Relaxed structures: WMo3SSe7

Biaxial strain was applied to a sheet of WMo3SSe7 in its plane. Positive strain is tensile. Only the atoms relaxed in the strained cells.

A sheet of WMo3SSe7, relaxed in r2SCAN (VASP):
12
Lattice="11.4319 0 0 0 3.3019 0 0 0 16.4188" pbc="T T F"
Se 1.906 0 6.509
Se 7.618 0 6.593
Se 4.769 1.651 6.561
Se 10.477 1.651 6.575
Mo 3.782 0 8.206
Mo 9.544 0 8.245
Mo 0.98 1.651 8.198
W 6.652 1.651 8.25
S 1.905 0 9.698
Se 7.619 0 9.911
Se 4.717 1.651 9.887
Se 10.529 1.651 9.895

A sheet of WMo3SSe7, relaxed in PBE (VASP):
12
Lattice="11.4377 0 0 0 3.304 0 0 0 16.4188" pbc="T T F"
Se 1.907 0 6.494
Se 4.769 1.652 6.545
Se 7.624 0 6.575
Se 10.482 1.652 6.56
Mo 3.783 0 8.207
Mo 9.549 0 8.246
Mo 0.981 1.652 8.199
W 6.656 1.652 8.251
S 1.904 0 9.707
Se 7.626 0 9.93
Se 4.717 1.652 9.904
Se 10.534 1.652 9.91

A sheet of WMo3SSe7, relaxed in LAK (VASP):
12
Lattice="11.5623 0 0 0 3.339 0 0 0 16.4188" pbc="T T F"
Se 1.927 0 6.503
Se 7.703 0 6.587
Se 4.825 1.669 6.553
Se 10.598 1.669 6.569
Mo 3.826 0 8.205
Mo 9.653 0 8.246
Mo 0.992 1.669 8.2
W 6.726 1.669 8.249
S 1.928 0 9.705
Se 7.701 0 9.916
Se 4.774 1.669 9.893
Se 10.648 1.669 9.904

A sheet of WMo3SSe7, -2% biaxial strain in its plane, relaxed in r2SCAN (VASP):
12
Lattice="11.203 0 0 0 3.2358 0 0 0 16.4188" pbc="T T F"
Se 1.869 0 6.487
Se 4.675 1.618 6.536
Se 7.467 0 6.57
Se 10.263 1.618 6.551
Mo 3.71 0 8.205
Mo 9.351 0 8.246
Mo 0.957 1.618 8.197
W 6.52 1.618 8.252
S 1.866 0 9.717
Se 7.469 0 9.937
Se 4.62 1.618 9.911
Se 10.318 1.618 9.918

A sheet of WMo3SSe7, -2% biaxial strain in its plane, relaxed in PBE (VASP):
12
Lattice="11.2092 0 0 0 3.238 0 0 0 16.4188" pbc="T T F"
Se 1.869 0 6.472
Se 4.676 1.619 6.519
Se 10.269 1.619 6.535
Se 7.474 0 6.552
Mo 3.711 0 8.206
Mo 9.357 0 8.247
Mo 0.958 1.619 8.199
W 6.524 1.619 8.252
S 1.866 0 9.727
Se 4.621 1.619 9.929
Se 10.325 1.619 9.935
Se 7.476 0 9.956

A sheet of WMo3SSe7, -2% biaxial strain in its plane, relaxed in LAK (VASP):
12
Lattice="11.331 0 0 0 3.2722 0 0 0 16.4188" pbc="T T F"
Se 1.889 0 6.482
Se 4.73 1.636 6.529
Se 10.382 1.636 6.546
Se 7.551 0 6.564
Mo 3.754 0 8.204
Mo 9.457 0 8.247
Mo 0.968 1.636 8.199
W 6.592 1.636 8.25
S 1.89 0 9.722
Se 7.55 0 9.941
Se 4.676 1.636 9.917
Se 10.435 1.636 9.926

A sheet of WMo3SSe7, -1% biaxial strain in its plane, relaxed in r2SCAN (VASP):
12
Lattice="11.3173 0 0 0 3.2688 0 0 0 16.4188" pbc="T T F"
Se 1.888 0 6.498
Se 4.721 1.634 6.548
Se 7.542 0 6.582
Se 10.37 1.634 6.563
Mo 3.746 0 8.205
Mo 9.447 0 8.246
Mo 0.97 1.634 8.198
W 6.585 1.634 8.251
S 1.886 0 9.708
Se 7.543 0 9.923
Se 4.668 1.634 9.899
Se 10.424 1.634 9.906

A sheet of WMo3SSe7, -1% biaxial strain in its plane, relaxed in PBE (VASP):
12
Lattice="11.3235 0 0 0 3.271 0 0 0 16.4188" pbc="T T F"
Se 1.888 0 6.483
Se 4.723 1.636 6.533
Se 10.375 1.636 6.548
Se 7.549 0 6.564
Mo 3.747 0 8.206
Mo 9.453 0 8.246
Mo 0.969 1.636 8.199
W 6.59 1.636 8.252
S 1.885 0 9.717
Se 7.551 0 9.943
Se 4.669 1.636 9.916
Se 10.43 1.636 9.922

A sheet of WMo3SSe7, -1% biaxial strain in its plane, relaxed in LAK (VASP):
12
Lattice="11.4466 0 0 0 3.3056 0 0 0 16.4188" pbc="T T F"
Se 1.908 0 6.492
Se 4.777 1.653 6.542
Se 7.626 0 6.576
Se 10.489 1.653 6.558
Mo 3.79 0 8.205
Mo 9.555 0 8.246
Mo 0.98 1.653 8.199
W 6.66 1.653 8.25
S 1.909 0 9.713
Se 7.626 0 9.928
Se 4.725 1.653 9.905
Se 10.541 1.653 9.914

A sheet of WMo3SSe7, +1% biaxial strain in its plane, relaxed in r2SCAN (VASP):
12
Lattice="11.5459 0 0 0 3.3349 0 0 0 16.4188" pbc="T T F"
Se 1.926 0 6.519
Se 7.693 0 6.604
Se 4.816 1.667 6.573
Se 10.583 1.667 6.586
Mo 3.818 0 8.206
Mo 9.639 0 8.245
Mo 0.992 1.667 8.199
W 6.717 1.667 8.25
S 1.924 0 9.689
Se 7.693 0 9.899
Se 4.765 1.667 9.876
Se 10.633 1.667 9.883

A sheet of WMo3SSe7, +1% biaxial strain in its plane, relaxed in PBE (VASP):
12
Lattice="11.5523 0 0 0 3.3371 0 0 0 16.4188" pbc="T T F"
Se 1.926 0 6.505
Se 7.699 0 6.587
Se 4.816 1.669 6.558
Se 10.589 1.669 6.571
Mo 3.819 0 8.207
Mo 9.645 0 8.245
Mo 0.992 1.669 8.2
W 6.722 1.669 8.25
S 1.924 0 9.698
Se 7.701 0 9.917
Se 4.766 1.669 9.892
Se 10.64 1.669 9.898

A sheet of WMo3SSe7, +1% biaxial strain in its plane, relaxed in LAK (VASP):
12
Lattice="11.6778 0 0 0 3.3723 0 0 0 16.4188" pbc="T T F"
Se 1.947 0 6.513
Se 7.778 0 6.596
Se 4.873 1.686 6.565
Se 10.705 1.686 6.58
Mo 3.863 0 8.206
Mo 9.749 0 8.246
Mo 1.003 1.686 8.201
W 6.794 1.686 8.247
S 1.948 0 9.697
Se 7.776 0 9.904
Se 4.825 1.686 9.882
Se 10.753 1.686 9.892

A sheet of WMo3SSe7, +2% biaxial strain in its plane, relaxed in r2SCAN (VASP):
12
Lattice="11.6602 0 0 0 3.3679 0 0 0 16.4188" pbc="T T F"
Se 1.944 0 6.529
Se 7.768 0 6.614
Se 4.862 1.684 6.584
Se 10.69 1.684 6.597
Mo 3.854 0 8.207
Mo 9.736 0 8.244
Mo 1.004 1.684 8.199
W 6.783 1.684 8.249
S 1.943 0 9.681
Se 7.768 0 9.887
Se 4.814 1.684 9.865
Se 10.738 1.684 9.872

A sheet of WMo3SSe7, +2% biaxial strain in its plane, relaxed in PBE (VASP):
12
Lattice="11.6667 0 0 0 3.3701 0 0 0 16.4188" pbc="T T F"
Se 1.945 0 6.515
Se 7.774 0 6.598
Se 4.863 1.685 6.57
Se 10.696 1.685 6.582
Mo 3.855 0 8.208
Mo 9.741 0 8.244
Mo 1.004 1.685 8.2
W 6.788 1.685 8.25
S 1.943 0 9.689
Se 7.776 0 9.904
Se 4.814 1.685 9.881
Se 10.745 1.685 9.887

A sheet of WMo3SSe7, +2% biaxial strain in its plane, relaxed in LAK (VASP):
12
Lattice="11.7935 0 0 0 3.4057 0 0 0 16.4188" pbc="T T F"
Se 1.966 0 6.523
Se 7.854 0 6.606
Se 4.92 1.703 6.576
Se 10.814 1.703 6.591
Mo 3.9 0 8.206
Mo 9.846 0 8.245
Mo 1.015 1.703 8.202
W 6.859 1.703 8.246
S 1.968 0 9.689
Se 7.851 0 9.891
Se 4.874 1.703 9.871
Se 10.86 1.703 9.882
